Relaxed structures: Ti2InN

The amount of As in Ti2InN was varied, by putting it in place of one In atom in cells of 32 and 16 atoms. In each cell the atoms and the lattice relaxed.

Ti2InN (P63/mmc), relaxed in r2SCAN+D3(BJ)-ATM:
{"group": "P6_3/mmc", "cell": {"a": 3.059, "c": 13.97}, "sites": [["In", "2c", "1/3", "2/3", 0.25], ["N", "2a", 0, 0, 0], ["Ti", "4f", "1/3", "2/3", 0.58]]}

Ti2InN (P63/mmc), relaxed in HSE06:
{"group": "P6_3/mmc", "cell": {"a": 3.049, "c": 14.011}, "sites": [["In", "2c", "1/3", "2/3", 0.25], ["N", "2a", 0, 0, 0], ["Ti", "4f", "1/3", "2/3", 0.5794]]}

As substituting for In in Ti2InN (P63/mmc), 12.5% As, relaxed in r2SCAN:
{"group": "P-6m2", "cell": {"a": 6.125, "c": 13.884}, "sites": [["As", "1a", 0, 0, 0], ["In", "1f", "2/3", "1/3", 0.5], ["In", "3j", 0.5023, 0.0047, 0], ["In", "3k", 0.1668, 0.3336, 0.5], ["N", "2h", "1/3", "2/3", 0.2464], ["N", "6n", 0.3319, 0.1659, 0.2478], ["Ti", "2g", 0, 0, 0.3281], ["Ti", "2i", "2/3", "1/3", 0.1681], ["Ti", "6n", 0.001, 0.5005, 0.3273], ["Ti", "6n", 0.1649, 0.3298, 0.1643]]}

As substituting for In in Ti2InN (P63/mmc), 12.5% As, relaxed in PBEsol:
{"group": "P-6m2", "cell": {"a": 6.086, "c": 13.771}, "sites": [["As", "1a", 0, 0, 0], ["In", "1f", "2/3", "1/3", 0.5], ["In", "3j", 0.5021, 0.0042, 0], ["In", "3k", 0.1668, 0.3337, 0.5], ["N", "2h", "1/3", "2/3", 0.2462], ["N", "6n", 0.3319, 0.1659, 0.2479], ["Ti", "2g", 0, 0, 0.328], ["Ti", "2i", "2/3", "1/3", 0.1684], ["Ti", "6n", 0.001, 0.5005, 0.3271], ["Ti", "6n", 0.1648, 0.3297, 0.1647]]}

As substituting for In in Ti2InN (P63/mmc), 12.5% As, relaxed in r2SCAN+D3(BJ)-ATM:
{"group": "P-6m2", "cell": {"a": 6.107, "c": 13.831}, "sites": [["As", "1a", 0, 0, 0], ["In", "1f", "2/3", "1/3", 0.5], ["In", "3j", 0.5023, 0.0047, 0], ["In", "3k", 0.1668, 0.3336, 0.5], ["N", "2h", "1/3", "2/3", 0.2464], ["N", "6n", 0.3318, 0.1659, 0.2478], ["Ti", "2g", 0, 0, 0.3283], ["Ti", "2i", "2/3", "1/3", 0.168], ["Ti", "6n", 0.001, 0.5005, 0.3275], ["Ti", "6n", 0.1649, 0.3298, 0.1642]]}

As substituting for In in Ti2InN (P63/mmc), 25% As, relaxed in r2SCAN:
16
Lattice="3.1112 0 0 -1.5556 2.6944 0 0 0 26.7076" pbc="T T T"
N 0 0 0.359
Ti 1.556 0.898 1.492
As 0 1.796 3.338
Ti 1.556 0.898 5.185
N 0 0 6.318
Ti 0 1.796 7.378
In 1.556 0.898 9.762
Ti 0 1.796 12.144
N 0 0 13.228
Ti 1.556 0.898 14.312
In 0 1.796 16.692
Ti 1.556 0.898 19.072
N 0 0 20.157
Ti 0 1.796 21.24
In 1.556 0.898 23.622
Ti 0 1.796 26.007

As substituting for In in Ti2InN (P63/mmc), 25% As, relaxed in PBEsol:
16
Lattice="3.0882 0 0 -1.5441 2.6745 0 0 0 26.5243" pbc="T T T"
N 0 0 0.341
Ti 1.544 0.891 1.464
As 0 1.783 3.316
Ti 1.544 0.891 5.167
N 0 0 6.29
Ti 0 1.783 7.338
In 1.544 0.891 9.706
Ti 0 1.783 12.072
N 0 0 13.142
Ti 1.544 0.891 14.214
In 0 1.783 16.578
Ti 1.544 0.891 18.942
N 0 0 20.013
Ti 0 1.783 21.083
In 1.544 0.891 23.449
Ti 0 1.783 25.818

As substituting for In in Ti2InN (P63/mmc), 25% As, relaxed in r2SCAN+D3(BJ)-ATM:
16
Lattice="3.0981 0 0 -1.5491 2.6831 0 0 0 26.6481" pbc="T T T"
N 0 0 0.357
Ti 1.549 0.894 1.491
As 0 1.789 3.331
Ti 1.549 0.894 5.171
N 0 0 6.305
Ti 0 1.789 7.366
In 1.549 0.894 9.739
Ti 0 1.789 12.109
N 0 0 13.197
Ti 1.549 0.894 14.287
In 0 1.789 16.655
Ti 1.549 0.894 19.023
N 0 0 20.113
Ti 0 1.789 21.201
In 1.549 0.894 23.571
Ti 0 1.789 25.944

As substituting for In in Ti2InN (P63/mmc), 25% As, relaxed in HSE06:
16
Lattice="3.1095 0 0 -1.5547 2.6929 0 0 0 26.4968" pbc="T T T"
N 0 0 0.363
Ti 1.555 0.898 1.471
As 0 1.795 3.312
Ti 1.555 0.898 5.153
N 0 0 6.261
Ti 0 1.795 7.292
In 1.555 0.898 9.684
Ti 0 1.795 12.077
N 0 0 13.124
Ti 1.555 0.898 14.169
In 0 1.795 16.561
Ti 1.555 0.898 18.952
N 0 0 19.998
Ti 0 1.795 21.044
In 1.555 0.898 23.437
Ti 0 1.795 25.829
